Relaxed structures: LaYO3

Biaxial strain was applied to LaYO3 in the (0001) plane. Positive strain is tensile. The atoms and the rest of the lattice relaxed, so that the only stress is the imposed one.

LaYO3 (P-6m2), relaxed in HSE06 (VASP):
{"group": "P-6m2", "cell": {"a": 6.136, "c": 3.136}, "sites": [["La", "1d", "1/3", "2/3", 0.5], ["O", "3j", 0.5075, 0.015, 0], ["Y", "1f", "2/3", "1/3", 0.5]]}

LaYO3 (P-6m2), relaxed in LDA (VASP):
{"group": "P-6m2", "cell": {"a": 6.067, "c": 3.106}, "sites": [["La", "1d", "1/3", "2/3", 0.5], ["O", "3j", 0.5078, 0.0155, 0], ["Y", "1f", "2/3", "1/3", 0.5]]}

LaYO3 (P-6m2), -1.6% biaxial strain in the (0001) plane, relaxed in HSE06 (VASP):
{"group": "P-6m2", "cell": {"a": 6.038, "c": 3.151}, "sites": [["La", "1d", "1/3", "2/3", 0.5], ["O", "3j", 0.5074, 0.0149, 0], ["Y", "1f", "2/3", "1/3", 0.5]]}

LaYO3 (P-6m2), -1.6% biaxial strain in the (0001) plane, relaxed in PBEsol (Quantum ESPRESSO):
{"group": "P-6m2", "cell": {"a": 6.018, "c": 3.145}, "sites": [["La", "1d", "1/3", "2/3", 0.5], ["O", "3j", 0.5076, 0.0151, 0], ["Y", "1f", "2/3", "1/3", 0.5]]}

LaYO3 (P-6m2), -1.6% biaxial strain in the (0001) plane, relaxed in r2SCAN (VASP):
{"group": "P-6m2", "cell": {"a": 6.055, "c": 3.164}, "sites": [["La", "1d", "1/3", "2/3", 0.5], ["O", "3j", 0.5075, 0.015, 0], ["Y", "1f", "2/3", "1/3", 0.5]]}

LaYO3 (P-6m2), -1.6% biaxial strain in the (0001) plane, relaxed in LDA (VASP):
{"group": "P-6m2", "cell": {"a": 5.97, "c": 3.125}, "sites": [["La", "1d", "1/3", "2/3", 0.5], ["O", "3j", 0.5077, 0.0154, 0], ["Y", "1f", "2/3", "1/3", 0.5]]}

LaYO3 (P-6m2), -0.8% biaxial strain in the (0001) plane, relaxed in HSE06 (VASP):
{"group": "P-6m2", "cell": {"a": 6.087, "c": 3.144}, "sites": [["La", "1d", "1/3", "2/3", 0.5], ["O", "3j", 0.5075, 0.0149, 0], ["Y", "1f", "2/3", "1/3", 0.5]]}

LaYO3 (P-6m2), -0.8% biaxial strain in the (0001) plane, relaxed in PBEsol (Quantum ESPRESSO):
{"group": "P-6m2", "cell": {"a": 6.067, "c": 3.136}, "sites": [["La", "1d", "1/3", "2/3", 0.5], ["O", "3j", 0.5076, 0.0152, 0], ["Y", "1f", "2/3", "1/3", 0.5]]}

LaYO3 (P-6m2), -0.8% biaxial strain in the (0001) plane, relaxed in r2SCAN (VASP):
{"group": "P-6m2", "cell": {"a": 6.105, "c": 3.156}, "sites": [["La", "1d", "1/3", "2/3", 0.5], ["O", "3j", 0.5075, 0.0151, 0], ["Y", "1f", "2/3", "1/3", 0.5]]}

LaYO3 (P-6m2), -0.8% biaxial strain in the (0001) plane, relaxed in LDA (VASP):
{"group": "P-6m2", "cell": {"a": 6.019, "c": 3.115}, "sites": [["La", "1d", "1/3", "2/3", 0.5], ["O", "3j", 0.5077, 0.0155, 0], ["Y", "1f", "2/3", "1/3", 0.5]]}

LaYO3 (P-6m2), +0.8% biaxial strain in the (0001) plane, relaxed in HSE06 (VASP):
{"group": "P-6m2", "cell": {"a": 6.185, "c": 3.13}, "sites": [["La", "1d", "1/3", "2/3", 0.5], ["O", "3j", 0.5075, 0.015, 0], ["Y", "1f", "2/3", "1/3", 0.5]]}

LaYO3 (P-6m2), +0.8% biaxial strain in the (0001) plane, relaxed in PBEsol (Quantum ESPRESSO):
{"group": "P-6m2", "cell": {"a": 6.165, "c": 3.12}, "sites": [["La", "1d", "1/3", "2/3", 0.5], ["O", "3j", 0.5077, 0.0153, 0], ["Y", "1f", "2/3", "1/3", 0.5]]}

LaYO3 (P-6m2), +0.8% biaxial strain in the (0001) plane, relaxed in r2SCAN (VASP):
{"group": "P-6m2", "cell": {"a": 6.203, "c": 3.141}, "sites": [["La", "1d", "1/3", "2/3", 0.5], ["O", "3j", 0.5076, 0.0152, 0], ["Y", "1f", "2/3", "1/3", 0.5]]}

LaYO3 (P-6m2), +0.8% biaxial strain in the (0001) plane, relaxed in LDA (VASP):
{"group": "P-6m2", "cell": {"a": 6.116, "c": 3.097}, "sites": [["La", "1d", "1/3", "2/3", 0.5], ["O", "3j", 0.5078, 0.0156, 0], ["Y", "1f", "2/3", "1/3", 0.5]]}

LaYO3 (P-6m2), +1.6% biaxial strain in the (0001) plane, relaxed in HSE06 (VASP):
{"group": "P-6m2", "cell": {"a": 6.234, "c": 3.123}, "sites": [["La", "1d", "1/3", "2/3", 0.5], ["O", "3j", 0.5075, 0.015, 0], ["Y", "1f", "2/3", "1/3", 0.5]]}

LaYO3 (P-6m2), +1.6% biaxial strain in the (0001) plane, relaxed in PBEsol (Quantum ESPRESSO):
{"group": "P-6m2", "cell": {"a": 6.214, "c": 3.113}, "sites": [["La", "1d", "1/3", "2/3", 0.5], ["O", "3j", 0.5077, 0.0154, 0], ["Y", "1f", "2/3", "1/3", 0.5]]}

LaYO3 (P-6m2), +1.6% biaxial strain in the (0001) plane, relaxed in r2SCAN (VASP):
{"group": "P-6m2", "cell": {"a": 6.252, "c": 3.134}, "sites": [["La", "1d", "1/3", "2/3", 0.5], ["O", "3j", 0.5076, 0.0153, 0], ["Y", "1f", "2/3", "1/3", 0.5]]}

LaYO3 (P-6m2), +1.6% biaxial strain in the (0001) plane, relaxed in LDA (VASP):
{"group": "P-6m2", "cell": {"a": 6.164, "c": 3.089}, "sites": [["La", "1d", "1/3", "2/3", 0.5], ["O", "3j", 0.5078, 0.0156, 0], ["Y", "1f", "2/3", "1/3", 0.5]]}

LaYO3 (P-6m2), +1.6% biaxial strain in the (0001) plane, other dimensions held, relaxed in HSE06 (VASP):
{"group": "P-6m2", "cell": {"a": 6.234, "c": 3.136}, "sites": [["La", "1d", "1/3", "2/3", 0.5], ["O", "3j", 0.5075, 0.0149, 0], ["Y", "1f", "2/3", "1/3", 0.5]]}

LaYO3 (P-6m2), +1.6% biaxial strain in the (0001) plane, other dimensions held, relaxed in PBEsol (Quantum ESPRESSO):
{"group": "P-6m2", "cell": {"a": 6.214, "c": 3.128}, "sites": [["La", "1d", "1/3", "2/3", 0.5], ["O", "3j", 0.5076, 0.0152, 0], ["Y", "1f", "2/3", "1/3", 0.5]]}

LaYO3 (P-6m2), +1.6% biaxial strain in the (0001) plane, other dimensions held, relaxed in r2SCAN (VASP):
{"group": "P-6m2", "cell": {"a": 6.252, "c": 3.148}, "sites": [["La", "1d", "1/3", "2/3", 0.5], ["O", "3j", 0.5076, 0.0152, 0], ["Y", "1f", "2/3", "1/3", 0.5]]}

LaYO3 (P-6m2), +1.6% biaxial strain in the (0001) plane, other dimensions held, relaxed in LDA (VASP):
{"group": "P-6m2", "cell": {"a": 6.164, "c": 3.106}, "sites": [["La", "1d", "1/3", "2/3", 0.5], ["O", "3j", 0.5078, 0.0155, 0], ["Y", "1f", "2/3", "1/3", 0.5]]}
